Relaxed structures: TiCoGe

In TiCoGe, one Co atom in 9 was replaced by Mg or Bi. All runs used one cell of 27 atoms, in which the atoms and the lattice relaxed.

Mg substituting for Co in TiCoGe (P31m), 1 in 9, spin-polarized, relaxed in PBEsol:
27
Lattice="3.1646 5.3856 3.5739 6.3514 0 -3.592 -3.1646 5.3856 -3.5739" pbc="T T T"
Co 3.956 4.03 -5.68
Co 3.956 6.741 -5.68
Co 1.515 5.386 -5.073
Ge 3.401 5.386 -3.759
Ti 4.923 2.418 -3.574
Ti 1.818 3.061 -3.629
Ti -0.73 5.386 -3.602
Ti 5.874 5.386 -3.612
Ti 1.818 7.71 -3.629
Ti 4.923 8.353 -3.574
Ge 3.141 1.836 -1.764
Ge -0.033 3.532 -1.813
Ge 6.362 3.608 -1.817
Co 4.031 4.063 -1.785
Mg 1.778 5.386 -1.842
Co 4.031 6.709 -1.785
Ge -0.033 7.24 -1.813
Ge 6.362 7.163 -1.817
Ge 3.141 8.935 -1.764
Co 0.79 1.32 -1.469
Co 0.79 9.451 -1.469
Ti 1.861 3.211 0.02
Ti 6.07 5.386 0.002
Ge 9.033 5.386 0.014
Ti 1.861 7.56 0.02
Ge 3.51 5.386 0.148
Co 1.616 5.386 1.512

Mg substituting for Co in TiCoGe (P31m), 1 in 9, spin-polarized, relaxed in r2SCAN (doubtful):
27
Lattice="3.1887 5.4502 3.5976 6.3957 0 -3.612 -3.1887 5.4502 -3.5976" pbc="T T T"
Co 3.971 4.081 -5.671
Co 3.971 6.819 -5.671
Co 1.533 5.45 -5.116
Ge 3.411 5.45 -3.754
Ti 1.852 3.109 -3.652
Ti 1.852 7.792 -3.652
Ti 4.974 2.421 -3.608
Ti -0.736 5.45 -3.632
Ti 5.9 5.45 -3.641
Ti 4.974 8.479 -3.608
Ge 3.173 1.854 -1.774
Ge -0.027 3.586 -1.828
Ge 6.394 3.659 -1.829
Co 4.05 4.097 -1.789
Mg 1.784 5.45 -1.84
Co 4.05 6.804 -1.789
Ge 6.394 7.241 -1.829
Ge -0.027 7.315 -1.828
Ge 3.173 9.046 -1.774
Co 0.802 1.339 -1.506
Co 0.802 9.561 -1.506
Ti 1.871 3.245 0.028
Ti 6.102 5.45 0.011
Ge 9.122 5.45 0.009
Ti 1.871 7.655 0.028
Ge 3.515 5.45 0.134
Co 1.608 5.45 1.518

Mg substituting for Co in TiCoGe (P31m), 1 in 9, spin-polarized, relaxed in HSE06 (doubtful):
27
Lattice="3.2967 5.671 3.4537 6.5895 0 -3.4471 -3.2967 5.671 -3.4537" pbc="T T T"
Co 4.126 4.187 -5.257
Co 4.126 7.155 -5.257
Co 1.584 5.671 -5.107
Ge 3.4 5.671 -3.561
Ti 5.212 2.306 -3.453
Ti 1.979 3.338 -3.477
Ti -0.714 5.671 -3.472
Ti 1.979 8.004 -3.477
Ti 5.212 9.036 -3.453
Ti 5.929 5.671 -3.439
Ge 3.301 1.903 -1.702
Ge -0.014 3.756 -1.722
Ge 6.572 3.797 -1.737
Co 4.119 4.227 -1.731
Mg 1.658 5.671 -1.736
Co 4.119 7.115 -1.731
Ge 6.572 7.545 -1.737
Ge -0.014 7.586 -1.722
Ge 3.301 9.439 -1.702
Co 0.858 1.462 -1.643
Co 0.858 9.88 -1.643
Ti 1.976 3.376 0.033
Ti 6.026 5.671 0.022
Ge 9.789 5.671 0.014
Ti 1.976 7.966 0.033
Ge 3.416 5.671 0.096
Co 1.606 5.671 1.671

Bi substituting for Co in TiCoGe (P31m), 1 in 9, spin-polarized, relaxed in PBEsol:
27
Lattice="3.1938 5.3354 3.67 6.3934 0 -3.6735 -3.1938 5.3354 -3.67" pbc="T T T"
Co 3.915 3.948 -5.893
Co 3.915 6.723 -5.893
Co 1.56 5.335 -5.263
Ge 3.559 5.335 -4.017
Ti 1.807 2.974 -3.704
Ti -0.774 5.335 -3.677
Ti 5.991 5.335 -3.708
Ti 1.807 7.697 -3.704
Ti 4.917 2.421 -3.578
Ti 4.917 8.25 -3.578
Bi 1.757 5.335 -1.991
Ge -0.205 3.399 -1.872
Ge -0.205 7.272 -1.872
Ge 3.17 1.8 -1.767
Ge 6.436 3.603 -1.837
Co 4.088 4.033 -1.803
Co 4.088 6.638 -1.803
Ge 6.436 7.068 -1.837
Ge 3.17 8.871 -1.767
Co 0.822 1.342 -1.461
Co 0.822 9.328 -1.461
Ti 1.846 3.263 -0.026
Ti 6.18 5.335 0.021
Ge 9.103 5.335 0.017
Ti 1.846 7.407 -0.026
Ge 3.643 5.335 0.273
Co 1.703 5.335 1.624

Bi substituting for Co in TiCoGe (P31m), 1 in 9, spin-polarized, relaxed in r2SCAN (doubtful):
27
Lattice="3.2064 5.3818 3.7236 6.4205 0 -3.7289 -3.2064 5.3818 -3.7236" pbc="T T T"
Co 3.936 4.006 -5.918
Co 3.936 6.757 -5.918
Co 1.591 5.382 -5.392
Ge 3.552 5.382 -4.032
Ti 1.828 3.01 -3.754
Ti 1.828 7.754 -3.754
Ti -0.758 5.382 -3.742
Ti 6.008 5.382 -3.742
Ti 4.953 2.404 -3.621
Ti 4.953 8.359 -3.621
Bi 1.738 5.382 -2.003
Ge -0.211 3.414 -1.891
Ge 6.449 3.628 -1.855
Co 4.086 4.063 -1.852
Co 4.086 6.7 -1.852
Ge 6.449 7.136 -1.855
Ge -0.211 7.35 -1.891
Ge 3.19 1.82 -1.789
Ge 3.19 8.944 -1.789
Co 0.837 1.339 -1.556
Co 0.837 9.424 -1.556
Ti 1.838 3.278 -0.02
Ti 6.214 5.382 0.038
Ge 9.209 5.382 -0.012
Ti 1.838 7.486 -0.02
Ge 3.637 5.382 0.232
Co 1.682 5.382 1.65

Bi substituting for Co in TiCoGe (P31m), 1 in 9, spin-polarized, relaxed in HSE06 (doubtful):
27
Lattice="3.3198 5.6117 3.5626 6.6371 0 -3.5587 -3.3198 5.6117 -3.5626" pbc="T T T"
Co 4.102 4.123 -5.575
Co 4.102 7.101 -5.575
Co 1.602 5.612 -5.122
Ge 3.627 5.612 -3.834
Ti 1.975 3.245 -3.581
Ti -0.786 5.612 -3.558
Ti 6.08 5.612 -3.589
Ti 1.975 7.979 -3.581
Ti 5.22 2.325 -3.495
Ti 5.22 8.898 -3.495
Bi 1.702 5.612 -1.893
Ge -0.191 3.572 -1.804
Ge 6.648 3.795 -1.772
Co 4.196 4.22 -1.804
Co 4.196 7.003 -1.804
Ge 6.648 7.429 -1.772
Ge -0.191 7.651 -1.804
Ge 3.328 1.891 -1.716
Ge 3.328 9.332 -1.716
Co 0.907 1.44 -1.535
Co 0.907 9.783 -1.535
Ti 1.934 3.462 -0.006
Ge 9.642 5.612 -0.015
Ti 1.934 7.762 -0.006
Ti 6.185 5.612 0.07
Ge 3.643 5.612 0.223
Co 1.668 5.612 1.568
